Relaxed structures: ZrNiSi

Films of ZrNiSi with (11-20) faces were cut to different thicknesses. Each has the bulk's composition, and bare surfaces. Indices refer to the conventional cell of the ordered crystal (P63mc). The in-plane lattice was held at the bulk's, and all atoms relaxed.

The (11-20) surface of ZrNiSi (P63mc), 4.0 Å film, relaxed in PBEsol:
12
Lattice="6.4638 0 0 0 6.9269 0 0 0 14.9996" pbc="T T F"
Ni 5.385 1.036 6.537
Si 1.445 1.226 6.492
Si 4.677 5.701 6.492
Ni 2.153 5.891 6.537
Zr 3.196 3.44 6.623
Zr 6.428 3.487 6.623
Zr 6.428 0.024 8.376
Zr 3.196 6.903 8.376
Si 4.677 2.238 8.507
Ni 2.153 2.428 8.462
Ni 5.385 4.499 8.462
Si 1.445 4.689 8.507

The (11-20) surface of ZrNiSi (P63mc), 6.0 Å film, relaxed in PBEsol (doubtful: the cells may differ in a second way, such as a distortion that only some of them made, so their differences needn't come from the stated change):
18
Lattice="6.4638 0 0 0 6.9269 0 0 0 16.9993" pbc="T T F"
Si 1.315 1.17 6.452
Si 4.547 5.757 6.452
Ni 5.448 1.081 6.631
Ni 2.217 5.846 6.631
Zr 3.372 3.093 6.651
Zr 0.14 3.834 6.651
Zr 3.268 0.374 8.5
Ni 1.275 2.31 8.5
Si 5.266 2.366 8.5
Si 2.034 4.561 8.5
Ni 4.507 4.617 8.5
Zr 0.036 6.553 8.5
Zr 3.372 3.093 10.349
Zr 0.14 3.834 10.349
Ni 5.448 1.081 10.369
Ni 2.217 5.846 10.369
Si 1.315 1.17 10.547
Si 4.547 5.757 10.547

The (11-20) surface of ZrNiSi (P63mc), 8.0 Å film, relaxed in PBEsol:
24
Lattice="6.4638 0 0 0 6.9269 0 0 0 18.9989" pbc="T T F"
Si 1.4 1.204 6.458
Si 4.632 5.723 6.458
Ni 5.452 1.022 6.618
Zr 3.164 3.396 6.556
Zr 6.396 3.531 6.556
Ni 2.22 5.905 6.618
Si 4.784 2.313 8.443
Si 1.552 4.614 8.443
Zr 3.268 0.036 8.529
Zr 0.036 6.891 8.529
Ni 1.985 2.311 8.552
Ni 5.217 4.616 8.552
Ni 5.217 1.153 10.447
Ni 1.985 5.774 10.447
Zr 0.036 3.427 10.47
Zr 3.268 3.5 10.47
Si 1.552 1.15 10.556
Si 4.784 5.777 10.556
Zr 6.396 0.068 12.443
Ni 2.22 2.442 12.381
Ni 5.452 4.485 12.381
Zr 3.164 6.859 12.443
Si 4.632 2.259 12.541
Si 1.4 4.668 12.541
